Relaxed structures: W4Se7Te

Biaxial strain was applied to W4Se7Te in the (0001) plane. Positive strain is tensile. The atoms and the rest of the lattice relaxed, so that the only stress is the imposed one.

W4Se7Te (P3m1), -1.2% biaxial strain in the (0001) plane, relaxed in PBE+D3(BJ):
{"group": "P3m1", "cell": {"a": 3.266, "c": 25.946}, "sites": [["Se", "1b", "1/3", "2/3", 0.4459], ["Se", "1b", "1/3", "2/3", 0.8089], ["Se", "1b", "1/3", "2/3", 0.9391], ["Se", "1c", "2/3", "1/3", 0.0557], ["Se", "1c", "2/3", "1/3", 0.186], ["Se", "1c", "2/3", "1/3", 0.5621], ["Se", "1c", "2/3", "1/3", 0.6923], ["Te", "1b", "1/3", "2/3", 0.3066], ["W", "1b", "1/3", "2/3", 0.1208], ["W", "1b", "1/3", "2/3", 0.6273], ["W", "1c", "2/3", "1/3", 0.3812], ["W", "1c", "2/3", "1/3", 0.874]]}

W4Se7Te (P3m1), -2.4% biaxial strain in the (0001) plane, relaxed in PBE+D3(BJ):
{"group": "P3m1", "cell": {"a": 3.226, "c": 26.073}, "sites": [["Se", "1b", "1/3", "2/3", 0.4462], ["Se", "1b", "1/3", "2/3", 0.8086], ["Se", "1b", "1/3", "2/3", 0.9394], ["Se", "1c", "2/3", "1/3", 0.0554], ["Se", "1c", "2/3", "1/3", 0.1862], ["Se", "1c", "2/3", "1/3", 0.5619], ["Se", "1c", "2/3", "1/3", 0.6926], ["Te", "1b", "1/3", "2/3", 0.3063], ["W", "1b", "1/3", "2/3", 0.1208], ["W", "1b", "1/3", "2/3", 0.6273], ["W", "1c", "2/3", "1/3", 0.3812], ["W", "1c", "2/3", "1/3", 0.8741]]}

W4Se7Te (P3m1), -3.6% biaxial strain in the (0001) plane, relaxed in PBE+D3(BJ):
{"group": "P3m1", "cell": {"a": 3.186, "c": 26.201}, "sites": [["Se", "1b", "1/3", "2/3", 0.4464], ["Se", "1b", "1/3", "2/3", 0.8084], ["Se", "1b", "1/3", "2/3", 0.9397], ["Se", "1c", "2/3", "1/3", 0.0551], ["Se", "1c", "2/3", "1/3", 0.1865], ["Se", "1c", "2/3", "1/3", 0.5616], ["Se", "1c", "2/3", "1/3", 0.693], ["Te", "1b", "1/3", "2/3", 0.3059], ["W", "1b", "1/3", "2/3", 0.1208], ["W", "1b", "1/3", "2/3", 0.6273], ["W", "1c", "2/3", "1/3", 0.3812], ["W", "1c", "2/3", "1/3", 0.8741]]}

W4Se7Te (P3m1), -3.6% biaxial strain in the (0001) plane, other dimensions held, relaxed in PBE+D3(BJ):
{"group": "P3m1", "cell": {"a": 3.186, "c": 25.823}, "sites": [["Se", "1b", "1/3", "2/3", 0.4474], ["Se", "1b", "1/3", "2/3", 0.8075], ["Se", "1b", "1/3", "2/3", 0.9405], ["Se", "1c", "2/3", "1/3", 0.0542], ["Se", "1c", "2/3", "1/3", 0.1872], ["Se", "1c", "2/3", "1/3", 0.5609], ["Se", "1c", "2/3", "1/3", 0.6939], ["Te", "1b", "1/3", "2/3", 0.3051], ["W", "1b", "1/3", "2/3", 0.1207], ["W", "1b", "1/3", "2/3", 0.6274], ["W", "1c", "2/3", "1/3", 0.3814], ["W", "1c", "2/3", "1/3", 0.874]]}
